Crystal record: Hf4Ni3Sb2As6 (P-4m2)

The starting structure is that of Hf4Ni3As8 (P-4m2), with the As on one of its sites replaced by Sb.

VASP relaxed the atoms and the lattice in PBE, with PBE PAW potentials (Ni_pv, As, Sb, Hf_pv), a 520 eV cutoff, Gaussian smearing of 0.1 eV and 7×7×2 k-points along the computed cell's own vectors. The spins are collinear and spin–orbit coupling is left out, so no moment has an orbital part. An atom's moment is the part within a sphere round it, so the atoms' moments needn't add up to the cell's.

Computing times, on virtual CPUs of a shared server
Method | k-points | Work | Runs | Total CPU time
PBE (VASP) | 7×7×2 | 1 cell of 15 atoms, relaxed | 4 | 3.1 h
A total includes any relaxation, mostly from another method's geometry, and further runs for band edges, spin states, other properties or references, whose cells and meshes can differ.

The PBE formation energy is against the pure elements, each relaxed by the same method, and has no fitted corrections. In a test on known compounds, such values lay typically 0.05 eV per atom from measured enthalpies, and over 0.18 in one case of ten. It doesn't show whether the crystal is stable against other compounds.

The crystal is tetragonal, P-4m2 (No. 115), with a = 3.921 Å, c = 17.568 Å. These and the sites are of the conventional cell, and the computed one has 15 atoms.

Element | Site | Position | Spin moment in PBE (μB)
Ni | 1d | 0, 0, 1/2 | 0.00
Ni | 1b | 1/2, 1/2, 0 | 0.00
Ni | 1c | 1/2, 1/2, 1/2 | 0.00
As | 2g | 0, 1/2, 0.0695 | 0.00
As | 2e | 0, 0, 0.2355 | 0.00
As | 2f | 1/2, 1/2, 0.2355 | 0.00
Sb | 2g | 1/2, 0, 0.4093 | 0.00
Hf | 2g | 1/2, 0, 0.1145 | 0.00
Hf | 2g | 0, 1/2, 0.3529 | 0.00

Net spin moment of the 15-atom cell: PBE gives 0.00 μB
Formation energy: PBE gives −0.556 eV/atom
Volume: PBE gives 18.01 Å³ per atom

In PBE the state given has no atom with a moment of 0.1 μB or more, and no gap or one of under 0.1 eV. Its spins started with sizes of 1.5 μB on Ni. The crystal was first relaxed from a start with parallel spins, and two other patterns of signs were then tried at that geometry. Both ended with much the same moments as the first. An order that wasn't tried may lie lower. The relaxation kept the symmetry of the atoms and their starting spins. Any distortions of under 0.02 Å were then averaged out.